Relaxed structures: Hg5Se4Te

A uniaxial stress strained Hg5Se4Te along [100]. Positive strain is tensile. Indices refer to the conventional cell of the ordered crystal (I-4m2). On the cubic axes of the simpler crystal in which Se and Te aren't told apart, [100] is of the type <110>. The atoms and the rest of the lattice relaxed, so that the only stress is the imposed one.

Hg5Se4Te (I-4m2), +0.5% uniaxial strain along [100], relaxed in PBEsol (VASP):
{"group": "Imm2", "cell": {"a": 4.415, "b": 4.436, "c": 30.775}, "sites": [["Hg", "2a", 0, 0, 0.0001], ["Hg", "2a", 0, 0, 0.1947], ["Hg", "2a", 0, 0, 0.4031], ["Hg", "2a", 0, 0, 0.5971], ["Hg", "2a", 0, 0, 0.8055], ["Se", "2b", 0, 0.5, 0.0484], ["Se", "2b", 0, 0.5, 0.4514], ["Se", "2b", 0, 0.5, 0.6456], ["Se", "2b", 0, 0.5, 0.8542], ["Te", "2b", 0, 0.5, 0.2499]]}

Hg5Se4Te (I-4m2), +1% uniaxial strain along [100], relaxed in PBEsol (VASP):
{"group": "Imm2", "cell": {"a": 4.417, "b": 4.458, "c": 30.648}, "sites": [["Hg", "2b", 0, 0.5, 0.0002], ["Hg", "2b", 0, 0.5, 0.1948], ["Hg", "2b", 0, 0.5, 0.4032], ["Hg", "2b", 0, 0.5, 0.5972], ["Hg", "2b", 0, 0.5, 0.8056], ["Se", "2a", 0, 0, 0.0483], ["Se", "2a", 0, 0, 0.4513], ["Se", "2a", 0, 0, 0.6454], ["Se", "2a", 0, 0, 0.8541], ["Te", "2a", 0, 0, 0.2498]]}

Hg5Se4Te (I-4m2), +1.5% uniaxial strain along [100], relaxed in PBEsol (VASP):
{"group": "Imm2", "cell": {"a": 4.419, "b": 4.48, "c": 30.514}, "sites": [["Hg", "2b", 0, 0.5, 0.0003], ["Hg", "2b", 0, 0.5, 0.1949], ["Hg", "2b", 0, 0.5, 0.4034], ["Hg", "2b", 0, 0.5, 0.5973], ["Hg", "2b", 0, 0.5, 0.8057], ["Se", "2a", 0, 0, 0.0482], ["Se", "2a", 0, 0, 0.4512], ["Se", "2a", 0, 0, 0.6453], ["Se", "2a", 0, 0, 0.8541], ["Te", "2a", 0, 0, 0.2497]]}

Hg5Se4Te (I-4m2), +1.5% uniaxial strain along [100], other dimensions held, relaxed in PBEsol (VASP):
{"group": "Imm2", "cell": {"a": 4.414, "b": 4.48, "c": 30.898}, "sites": [["Hg", "2a", 0, 0, 0.0003], ["Hg", "2a", 0, 0, 0.195], ["Hg", "2a", 0, 0, 0.4033], ["Hg", "2a", 0, 0, 0.5973], ["Hg", "2a", 0, 0, 0.8057], ["Se", "2b", 0, 0.5, 0.0482], ["Se", "2b", 0, 0.5, 0.4511], ["Se", "2b", 0, 0.5, 0.6454], ["Se", "2b", 0, 0.5, 0.854], ["Te", "2b", 0, 0.5, 0.2497]]}
